Trigonal CaTcF6 from first principles

This crystal was built from CaTcF6 (P312) by relaxing it anew from a structure of space group R-3.

Method
The geometry is from PBEsol (VASP, 520 eV cutoff) under symmetry constraints. Values from the machine-learned potential PET-MAD-S 1.6 and GAM (VASP) follow a separate relaxation.

Computing times, on virtual CPUs of a shared Intel Xeon server
Method | k-points | One run
PBEsol (VASP) | 8×8×8 | 2.8 min on 4 CPUs
GAM (VASP) | 8×8×8 | 3.1 min on 4 CPUs
r2SCAN (VASP) | 8×8×8 | 3 min on 12 CPUs
PET-MAD-S 1.6 | n/a | under 1 s on 1 CPU
One run is the wall time to compute the 8-atom cell from scratch, at fixed geometry with those k-points, plus any analysis of its bands, orbitals and charges, which differs between methods.

The relaxed crystal lies within 0.1 Å of the higher symmetry Fm-3m. In a test of crystals so near a higher symmetry, about one in twenty had stopped over 1 meV per atom short of its minimum. GAM is a nonseparable gradient functional of the Minnesota family, made for molecules, including those with transition metals. The density of states is a broadened average over interpolated bands, and can be 20% or more from the value at the Fermi level itself. A review of the runs doubts the density of states, as the average over energy may be far from the value at the Fermi level itself, and can even change the other way.

Structure
{"space_group": "R-3 (No. 148, hexagonal axes)", "abc_angstrom": [5.882, 5.882, 14.408], "angles": [90, 90, 120], "sites": [["F", "18f", 0.177, 0.3579, 0.0895], ["Ca", "3a", 0, 0, 0], ["Tc", "3b", 0, 0, 0.5]]}

Properties
Property | Method and value
Formation energy (eV/atom) | PBEsol gives −2.697, PET-MAD-S 1.6 gives −2.893, GAM gives −2.677
Volume per atom (Å³) | PBEsol gives 17.99, PET-MAD-S 1.6 gives 18.31, GAM gives 18.68
Bulk modulus (GPa) | PET-MAD-S 1.6 gives 60
Density of states at E_F (states/eV per atom) | PBEsol gives 1.88, GAM gives 1.95

It has no band gap in PBEsol, and the states at the Fermi level are mainly Tc d and F p. The hybrid HSE12 in the program VASP has no result, as it failed a test of convergence. PBEsol+DMFT in the program w2dynamics has no result, as its moments came out too far above those with which the cell was relaxed.

Stability
At 0 K, PET-MAD-S 1.6 finds no imaginary vibration in a supercell of 64 atoms.